Relaxed structures: CdAs2

In CdAs2, one Cd atom in 8 was replaced by Al or In. All runs used one cell of 24 atoms, in which the atoms and the lattice relaxed.

Al substituting for Cd in CdAs2 (I4122), 1 in 8, relaxed in r2SCAN (VASP):
{"group": "I222", "cell": {"a": 9.495, "b": 11.163, "c": 11.396}, "sites": [["Al", "2c", 0, 0, 0.5], ["As", "8k", 0.0613, 0.3429, 0.4061], ["As", "8k", 0.0631, 0.1598, 0.0936], ["As", "8k", 0.1793, 0.1482, 0.4106], ["As", "8k", 0.1911, 0.3496, 0.0982], ["Cd", "2d", 0, 0.5, 0], ["Cd", "4e", 0.2488, 0, 0], ["Cd", "8k", 0.1267, 0.2539, 0.7529]]}

Al substituting for Cd in CdAs2 (I4122), 1 in 8, relaxed in PBEsol (VASP):
{"group": "I222", "cell": {"a": 9.443, "b": 11.017, "c": 11.234}, "sites": [["Al", "2c", 0, 0, 0.5], ["As", "8k", 0.0613, 0.3458, 0.404], ["As", "8k", 0.0633, 0.1579, 0.0954], ["As", "8k", 0.1804, 0.1472, 0.408], ["As", "8k", 0.1917, 0.352, 0.0998], ["Cd", "2d", 0, 0.5, 0], ["Cd", "4e", 0.2485, 0, 0], ["Cd", "8k", 0.1265, 0.2537, 0.7528]]}

In substituting for Cd in CdAs2 (I4122), 1 in 8, relaxed in r2SCAN (VASP):
{"group": "I222", "cell": {"a": 9.541, "b": 11.37, "c": 11.403}, "sites": [["As", "8k", 0.0615, 0.3447, 0.4061], ["As", "8k", 0.0636, 0.1565, 0.0934], ["As", "8k", 0.1878, 0.3447, 0.0938], ["As", "8k", 0.19, 0.1586, 0.4048], ["Cd", "2d", 0, 0.5, 0], ["Cd", "4e", 0.2497, 0.5, 0.5], ["Cd", "8k", 0.1223, 0.246, 0.7487], ["In", "2c", 0, 0, 0.5]]}

In substituting for Cd in CdAs2 (I4122), 1 in 8, relaxed in PBEsol (VASP):
{"group": "I222", "cell": {"a": 9.478, "b": 11.233, "c": 11.253}, "sites": [["As", "8k", 0.0612, 0.3468, 0.4041], ["As", "8k", 0.0639, 0.1546, 0.0952], ["As", "8k", 0.1879, 0.3465, 0.0953], ["As", "8k", 0.1901, 0.1573, 0.4023], ["Cd", "2d", 0, 0.5, 0], ["Cd", "4e", 0.2495, 0.5, 0.5], ["Cd", "8k", 0.1222, 0.2451, 0.7486], ["In", "2c", 0, 0, 0.5]]}
